Relaxed structures: PtNi5Al6

Films of PtNi5Al6 with (010) faces were cut to different thicknesses. Each has the bulk's composition, and bare surfaces. Indices refer to the conventional cell of the ordered crystal (Cmmm). On the cubic axes of the simpler crystal in which Ni and Pt aren't told apart, (010) is of the type {110}. The in-plane lattice was held at the bulk's, and all atoms relaxed.

PtNi5Al6 (Cmmm), relaxed in r2SCAN+rVV10:
{"group": "Cmmm", "cell": {"a": 4.089, "b": 12.281, "c": 5.801}, "sites": [["Al", "4l", 0, 0.5, 0.2381], ["Al", "8n", 0, 0.1714, 0.2448], ["Ni", "2a", 0, 0, 0], ["Ni", "4i", 0, 0.3353, 0], ["Ni", "4j", 0, 0.3343, 0.5], ["Pt", "2d", 0, 0, 0.5]]}

The (010) surface of PtNi5Al6 (Cmmm), 6.2 Å film, relaxed in r2SCAN:
12
Lattice="5.8135 0 0 0 4.0986 0 0 0 17.2245" pbc="T T F"
Al 1.418 2.049 6.444
Al 4.395 2.049 6.444
Ni 0 0 6.674
Ni 2.907 0 6.697
Al 1.387 0 8.612
Al 4.426 0 8.612
Ni 0 2.049 8.612
Pt 2.907 2.049 8.612
Ni 2.907 0 10.527
Ni 0 0 10.551
Al 1.418 2.049 10.78
Al 4.395 2.049 10.78

The (010) surface of PtNi5Al6 (Cmmm), 6.2 Å film, relaxed in PBEsol:
12
Lattice="5.8086 0 0 0 4.0961 0 0 0 17.2245" pbc="T T F"
Al 1.417 2.048 6.442
Al 4.391 2.048 6.442
Ni 0 0 6.671
Ni 2.904 0 6.703
Al 1.384 0 8.612
Al 4.424 0 8.612
Ni 0 2.048 8.612
Pt 2.904 2.048 8.612
Ni 2.904 0 10.522
Ni 0 0 10.554
Al 1.417 2.048 10.782
Al 4.391 2.048 10.782

The (010) surface of PtNi5Al6 (Cmmm), 6.2 Å film, relaxed in r2SCAN+rVV10:
12
Lattice="5.8011 0 0 0 4.0895 0 0 0 17.2245" pbc="T T F"
Al 1.416 2.045 6.441
Al 4.385 2.045 6.441
Ni 0 0 6.677
Ni 2.901 0 6.702
Al 1.384 0 8.612
Al 4.417 0 8.612
Ni 0 2.045 8.612
Pt 2.901 2.045 8.612
Ni 0 0 10.548
Ni 2.901 0 10.523
Al 1.416 2.045 10.784
Al 4.385 2.045 10.784

The (010) surface of PtNi5Al6 (Cmmm), 12.3 Å film, relaxed in r2SCAN:
24
Lattice="5.8135 0 0 0 4.0986 0 0 0 23.3829" pbc="T T F"
Al 1.422 2.049 6.445
Al 4.392 2.049 6.445
Ni 0 0 6.655
Ni 2.907 0 6.692
Al 1.385 0 8.592
Al 4.429 0 8.592
Pt 2.907 2.049 8.641
Ni 0 2.049 8.652
Ni 0 0 10.624
Ni 2.907 0 10.64
Al 1.424 2.049 10.731
Al 4.389 2.049 10.731
Al 1.424 0 12.652
Al 4.389 0 12.652
Ni 2.907 2.049 12.742
Ni 0 2.049 12.759
Ni 0 0 14.731
Pt 2.907 0 14.742
Al 1.385 2.049 14.791
Al 4.429 2.049 14.791
Ni 0 2.049 16.728
Ni 2.907 2.049 16.691
Al 1.422 0 16.938
Al 4.392 0 16.938

The (010) surface of PtNi5Al6 (Cmmm), 12.3 Å film, relaxed in PBEsol:
24
Lattice="5.8086 0 0 0 4.0961 0 0 0 23.3829" pbc="T T F"
Al 1.421 2.048 6.443
Al 4.388 2.048 6.443
Ni 0 0 6.658
Ni 2.904 0 6.702
Al 1.383 0 8.597
Al 4.426 0 8.597
Pt 2.904 2.048 8.64
Ni 0 2.048 8.655
Ni 0 0 10.629
Ni 2.904 0 10.635
Al 1.425 2.048 10.731
Al 4.383 2.048 10.731
Al 1.425 0 12.652
Al 4.383 0 12.652
Ni 2.904 2.048 12.748
Ni 0 2.048 12.754
Ni 0 0 14.728
Pt 2.904 0 14.742
Al 1.383 2.048 14.786
Al 4.426 2.048 14.786
Ni 0 2.048 16.725
Ni 2.904 2.048 16.681
Al 1.421 0 16.94
Al 4.388 0 16.94

The (010) surface of PtNi5Al6 (Cmmm), 12.3 Å film, relaxed in r2SCAN+rVV10:
24
Lattice="5.8011 0 0 0 4.0895 0 0 0 23.3829" pbc="T T F"
Al 1.42 2.045 6.448
Al 4.382 2.045 6.448
Ni 0 0 6.665
Ni 2.901 0 6.703
Al 1.382 0 8.6
Al 4.419 0 8.6
Pt 2.901 2.045 8.647
Ni 0 2.045 8.655
Ni 0 0 10.627
Ni 2.901 0 10.642
Al 1.421 2.045 10.732
Al 4.38 2.045 10.732
Al 1.421 0 12.651
Al 4.38 0 12.651
Ni 2.901 2.045 12.741
Ni 0 2.045 12.756
Ni 0 0 14.728
Pt 2.901 0 14.736
Al 1.382 2.045 14.783
Al 4.419 2.045 14.783
Ni 0 2.045 16.718
Ni 2.901 2.045 16.679
Al 1.42 0 16.935
Al 4.382 0 16.935

The (010) surface of PtNi5Al6 (Cmmm), 18.5 Å film, relaxed in r2SCAN:
36
Lattice="5.8135 0 0 0 4.0986 0 0 0 29.5413" pbc="T T F"
Al 1.422 2.049 6.445
Al 4.392 2.049 6.445
Ni 0 0 6.65
Ni 2.907 0 6.686
Al 1.387 0 8.589
Al 4.427 0 8.589
Pt 2.907 2.049 8.643
Ni 0 2.049 8.655
Ni 0 0 10.625
Ni 2.907 0 10.647
Al 1.426 2.049 10.728
Al 4.388 2.049 10.728
Al 1.424 0 12.659
Al 4.39 0 12.659
Ni 0 2.049 12.741
Ni 2.907 2.049 12.728
Ni 0 0 14.771
Pt 2.907 0 14.771
Al 1.384 2.049 14.771
Al 4.429 2.049 14.771
Ni 0 2.049 16.8
Ni 2.907 2.049 16.813
Al 1.424 0 16.882
Al 4.39 0 16.882
Al 1.426 2.049 18.813
Al 4.388 2.049 18.813
Ni 0 0 18.916
Ni 2.907 0 18.895
Ni 0 2.049 20.887
Pt 2.907 2.049 20.898
Al 1.387 0 20.953
Al 4.427 0 20.953
Ni 0 0 22.892
Ni 2.907 0 22.856
Al 1.422 2.049 23.097
Al 4.392 2.049 23.097

The (010) surface of PtNi5Al6 (Cmmm), 18.5 Å film, relaxed in PBEsol:
36
Lattice="5.8086 0 0 0 4.0961 0 0 0 29.5413" pbc="T T F"
Al 1.421 2.048 6.445
Al 4.388 2.048 6.445
Ni 0 0 6.655
Ni 2.904 0 6.697
Al 1.384 0 8.595
Al 4.424 0 8.595
Pt 2.904 2.048 8.644
Ni 0 2.048 8.661
Ni 0 0 10.631
Ni 2.904 0 10.643
Al 1.426 2.048 10.732
Al 4.382 2.048 10.732
Al 1.424 0 12.659
Al 4.385 0 12.659
Ni 0 2.048 12.742
Ni 2.904 2.048 12.738
Ni 0 0 14.771
Pt 2.904 0 14.771
Al 1.382 2.048 14.771
Al 4.426 2.048 14.771
Ni 0 2.048 16.799
Ni 2.904 2.048 16.803
Al 1.424 0 16.882
Al 4.385 0 16.882
Al 1.426 2.048 18.81
Al 4.382 2.048 18.81
Ni 0 0 18.91
Ni 2.904 0 18.899
Al 1.384 0 20.946
Al 4.424 0 20.946
Ni 0 2.048 20.88
Pt 2.904 2.048 20.897
Ni 2.904 0 22.844
Ni 0 0 22.887
Al 1.421 2.048 23.096
Al 4.388 2.048 23.096

The (010) surface of PtNi5Al6 (Cmmm), 18.5 Å film, relaxed in r2SCAN+rVV10:
36
Lattice="5.8011 0 0 0 4.0895 0 0 0 29.5413" pbc="T T F"
Al 1.419 2.045 6.454
Al 4.382 2.045 6.454
Ni 0 0 6.668
Ni 2.901 0 6.705
Al 1.383 0 8.604
Al 4.418 0 8.604
Ni 0 2.045 8.666
Pt 2.901 2.045 8.655
Ni 0 0 10.635
Ni 2.901 0 10.654
Al 1.422 2.045 10.737
Al 4.379 2.045 10.737
Al 1.42 0 12.663
Al 4.381 0 12.663
Ni 0 2.045 12.746
Ni 2.901 2.045 12.735
Ni 0 0 14.771
Pt 2.901 0 14.771
Al 1.381 2.045 14.771
Al 4.42 2.045 14.771
Ni 0 2.045 16.795
Ni 2.901 2.045 16.806
Al 1.42 0 16.878
Al 4.381 0 16.878
Al 1.422 2.045 18.804
Al 4.379 2.045 18.804
Ni 0 0 18.906
Ni 2.901 0 18.887
Al 1.383 0 20.937
Al 4.418 0 20.937
Ni 0 2.045 20.876
Pt 2.901 2.045 20.886
Ni 2.901 0 22.836
Ni 0 0 22.873
Al 1.419 2.045 23.087
Al 4.382 2.045 23.087
